Relaxed structures: Ta2Mo2AsP3

One point defect at a time was put into Ta2Mo2AsP3: As-on-P antisite (site 3 of 3); Mo vacancy (site 1 of 2); Ta vacancy (site 1 of 2). The perfect cell has 24 atoms. Its lattice was held, and the atoms relaxed.

Ta2Mo2AsP3 (Cm), relaxed in r2SCAN:
{"group": "Cm", "cell": {"a": 11.821, "b": 3.317, "c": 6.58, "beta": 106.15}, "sites": [["As", "2a", 0.0838, 0, 0.2922], ["Mo", "2a", 0.2548, 0, 0.6327], ["Mo", "2a", 0.2554, 0, 0.1223], ["P", "2a", 0.0864, 0, 0.7929], ["P", "2a", 0.3295, 0.5, 0.4155], ["P", "2a", 0.3313, 0.5, 0.9148], ["Ta", "2a", 0.4967, 0, 0.5072], ["Ta", "2a", 0.498, 0, 0.9904]]}

A neutral As-on-P antisite (site 3 of 3) in Ta2Mo2AsP3 (Cm), 24-atom cell, relaxed in r2SCAN:
24
Lattice="1.8414 -3.3172 -6.3168 -4.0691 1.6586 -6.3278 5.9105 4.9757 0.0109" pbc="T T T"
As 4.146 3.314 -10.792
P 0.902 -0.001 -10.013
Ta 2.712 1.656 -9.432
Ta 2.745 4.945 -9.421
Mo -0.407 -1.629 -8.617
Mo -0.374 1.66 -8.64
P 3.238 0.006 -7.614
P -2.672 1.664 -7.637
P 3.234 3.306 -7.619
P -0.005 0.005 -6.853
P 5.913 1.652 -6.857
P 0.009 3.318 -6.855
Ta 1.828 -1.657 -6.377
Ta 1.832 1.656 -6.371
Ta 1.836 4.976 -6.381
Mo -1.286 1.69 -5.592
Mo 4.628 3.285 -5.578
Mo 4.637 0.001 -5.536
As 2.299 -0.001 -4.464
As 2.307 3.321 -4.473
As -0.938 0.001 -3.7
P 4.974 1.659 -3.685
Ta 0.902 1.692 -3.103
Mo 3.663 3.287 -2.287

A neutral As-on-P antisite (site 3 of 3) in Ta2Mo2AsP3 (Cm), 24-atom cell, relaxed in PBEsol:
24
Lattice="1.8324 -3.3034 -6.2855 -4.0186 1.6517 -6.2874 5.8509 4.9551 0.002" pbc="T T T"
As 4.121 3.3 -10.739
P 0.901 -0.001 -9.961
Ta 2.701 1.649 -9.384
Ta 2.732 4.925 -9.374
Mo -0.392 -1.622 -8.568
Mo -0.361 1.653 -8.592
P 3.216 0.007 -7.577
P -2.634 1.657 -7.595
P 3.212 3.291 -7.584
P 0.006 0.006 -6.815
P 5.866 1.644 -6.831
P 0.021 3.305 -6.818
Ta 1.825 -1.65 -6.345
Ta 1.829 1.649 -6.337
Ta 1.835 4.956 -6.348
Mo -1.264 1.684 -5.561
Mo 4.59 3.269 -5.556
Mo 4.598 0.001 -5.514
As 2.292 3.307 -4.451
As 2.282 -0.001 -4.442
As -0.93 0.001 -3.681
P 4.923 1.652 -3.674
Ta 0.898 1.685 -3.087
Mo 3.627 3.273 -2.279

A neutral Mo vacancy (site 1 of 2) in Ta2Mo2AsP3 (Cm), 24-atom cell, relaxed in r2SCAN:
23
Lattice="1.8414 -3.3172 -6.3168 -4.0691 1.6586 -6.3278 5.9105 4.9757 0.0109" pbc="T T T"
As 4.13 3.315 -10.782
P 0.938 -0.007 -10.017
Ta 2.711 1.676 -9.431
Mo -0.407 1.651 -8.652
Mo -0.409 -1.652 -8.649
P 3.292 0.009 -7.582
P -2.673 1.639 -7.646
P 3.236 3.331 -7.631
P 5.898 1.646 -6.907
P -0.019 3.33 -6.924
P 0.021 0.008 -6.846
Ta 1.835 -1.653 -6.384
Ta 1.83 1.679 -6.366
Ta 1.82 4.947 -6.353
Mo 4.643 3.319 -5.554
Mo 4.619 -0.008 -5.53
Mo -1.249 1.662 -5.547
As 2.286 -0.002 -4.47
As 2.392 3.319 -4.411
P -0.973 0.022 -3.683
P 4.941 1.645 -3.659
Ta 0.875 1.637 -3.11
Ta 6.766 3.314 -3.118

A neutral Mo vacancy (site 1 of 2) in Ta2Mo2AsP3 (Cm), 24-atom cell, relaxed in PBEsol:
23
Lattice="1.8324 -3.3034 -6.2855 -4.0186 1.6517 -6.2874 5.8509 4.9551 0.002" pbc="T T T"
As 4.103 3.305 -10.733
P 0.937 -0.007 -9.965
Ta 2.695 1.67 -9.384
Mo -0.389 -1.644 -8.601
Mo -0.39 1.644 -8.606
P 3.291 0.011 -7.557
P -2.635 1.626 -7.597
P 3.217 3.32 -7.596
P 5.849 1.619 -6.895
P -0.014 3.331 -6.895
P 0.036 0.01 -6.809
Ta 1.832 -1.649 -6.358
Ta 1.831 1.678 -6.333
Ta 1.818 4.925 -6.314
Mo 4.577 -0.004 -5.498
Mo -1.23 1.656 -5.516
Mo 4.608 3.301 -5.54
As 2.263 -0.002 -4.451
As 2.389 3.303 -4.368
P -0.973 0.007 -3.659
P 4.88 1.657 -3.637
Ta 0.867 1.629 -3.092
Ta 6.699 3.3 -3.112

A neutral Ta vacancy (site 1 of 2) in Ta2Mo2AsP3 (Cm), 24-atom cell, relaxed in r2SCAN:
23
Lattice="1.8414 -3.3172 -6.3168 -4.0691 1.6586 -6.3278 5.9105 4.9757 0.0109" pbc="T T T"
As 4.13 3.218 -10.843
P 0.912 0.021 -10.024
Ta 2.724 1.672 -9.407
Ta 2.748 4.961 -9.414
Mo -0.421 -1.673 -8.655
Mo -0.416 1.679 -8.628
P 3.264 -0.001 -7.618
P -2.695 1.59 -7.612
P 3.231 3.384 -7.595
P -0.022 -0.003 -6.846
P 5.998 1.629 -6.796
P 0.106 3.354 -6.836
Ta 1.831 -1.664 -6.375
Ta 1.834 1.657 -6.376
Mo -1.292 1.69 -5.564
Mo 4.596 -0.002 -5.53
Mo 4.604 3.288 -5.547
As 2.309 -0.004 -4.465
As 2.258 3.427 -4.531
P -0.938 -0.016 -3.695
P 4.972 1.657 -3.678
Ta 0.904 1.66 -3.103
Mo 3.645 3.306 -2.38

A neutral Ta vacancy (site 1 of 2) in Ta2Mo2AsP3 (Cm), 24-atom cell, relaxed in PBEsol:
23
Lattice="1.8324 -3.3034 -6.2855 -4.0186 1.6517 -6.2874 5.8509 4.9551 0.002" pbc="T T T"
As 4.098 3.187 -10.812
P 0.91 0.019 -9.962
Ta 2.738 4.936 -9.374
Ta 2.71 1.668 -9.348
Mo -0.407 -1.67 -8.608
Mo -0.399 1.674 -8.576
P 3.245 -0.002 -7.58
P -2.67 1.571 -7.556
P 3.197 3.384 -7.543
P -0.014 -0.006 -6.811
P 5.966 1.601 -6.775
P 0.133 3.362 -6.799
Ta 1.827 -1.652 -6.343
Ta 1.83 1.644 -6.342
Mo 4.563 -0.002 -5.507
Mo -1.264 1.688 -5.532
Mo 4.573 3.268 -5.52
As 2.232 3.43 -4.532
As 2.293 -0.004 -4.44
P -0.924 -0.012 -3.68
P 4.921 1.649 -3.665
Ta 0.9 1.655 -3.087
Mo 3.608 3.296 -2.374
